Relaxed structures: VSnTe4

One point defect at a time was put into VSnTe4: V vacancy; Sn vacancy; C interstitial. The perfect cell has 24 atoms. Its lattice was held, and the atoms relaxed.

A neutral V vacancy in VSnTe4 (P2/m), 24-atom cell, spin-polarized, relaxed in rVV10:
23
Lattice="-6.2265 3.8704 0.2919 6.2265 3.8704 -0.2919 0.6921 -3.8704 -15.0461" pbc="T T T"
Te -0.487 2.229 -13.957
Te -1.228 -1.391 -13.815
Te -4.317 -0.136 -12.874
Te 2.362 -0.174 -12.846
Sn 0.445 -2.023 -11.398
Sn 0.597 1.725 -11.103
Te -1.339 -0.102 -9.723
Te -1.218 3.815 -9.724
Te 1.982 1.918 -8.473
Te -4.241 1.922 -8.441
V 0.33 -0.145 -7.567
V 0.358 4.007 -7.484
Te -1.295 1.945 -6.577
Te 4.927 1.942 -6.611
Te 1.905 0.047 -5.327
Te 2.026 3.968 -5.327
Sn 0.092 2.139 -3.949
Sn 0.237 5.887 -3.653
Te -1.675 4.034 -2.208
Te 4.997 4.001 -2.179
Te 1.911 5.256 -1.236
Te 1.169 1.63 -1.094
V -0.003 3.866 -0.003

A neutral Sn vacancy in VSnTe4 (P2/m), 24-atom cell, spin-polarized, relaxed in rVV10:
23
Lattice="-6.2265 3.8704 0.2919 6.2265 3.8704 -0.2919 0.6921 -3.8704 -15.0461" pbc="T T T"
V 0.577 -3.635 -14.995
V 0.577 -0.235 -14.995
Te -0.849 1.935 -13.971
Te -1.281 -1.935 -13.95
Te 1.973 -0.482 -12.675
Te -4.253 0.482 -12.383
Sn 0.38 1.935 -11.146
Te -1.093 -0.327 -9.827
Te -1.093 4.197 -9.827
Te 2.002 1.935 -8.597
Te -3.969 1.935 -8.355
V 0.466 -0.198 -7.639
V 0.466 4.068 -7.639
Te -1.162 1.935 -6.702
Te 5.01 1.935 -6.653
Te 1.993 0.036 -5.36
Te 1.993 3.834 -5.36
Sn 0.148 1.935 -3.797
Sn 0.3 5.806 -3.75
Te 4.651 3.832 -2.528
Te -1.576 3.909 -2.236
Te 1.651 1.935 -1.153
Te 1.566 5.806 -0.777

A neutral C interstitial in VSnTe4 (P2/m), 24-atom cell, spin-polarized, relaxed in rVV10:
25
Lattice="-6.2265 3.8704 0.2919 6.2265 3.8704 -0.2919 0.6921 -3.8704 -15.0461" pbc="T T T"
V 0.691 0.002 -14.982
Te -0.886 -1.985 -13.917
Te -0.919 1.938 -13.907
Te 2.417 0.008 -12.861
Te -3.82 -0.055 -12.623
Sn 0.682 -1.969 -11.387
Sn 0.604 1.923 -11.33
Te -1.108 -0.105 -9.812
Te -1.004 3.906 -9.628
Te 1.992 1.946 -8.492
Te -4.074 1.932 -8.38
V 0.437 -0.213 -7.549
V 0.558 4.045 -7.201
Te 4.798 1.955 -6.843
Te -1.113 1.906 -6.717
Te 2.594 4.244 -5.421
Te 1.856 -0.079 -5.22
C 0.532 3.903 -5.189
Sn 0.046 2.058 -3.795
Sn -0.094 5.731 -3.704
Te 4.558 3.886 -2.419
Te -1.742 3.819 -2.066
Te 1.592 1.948 -1.186
Te 1.594 5.749 -1.201
V -6.154 3.823 0.239
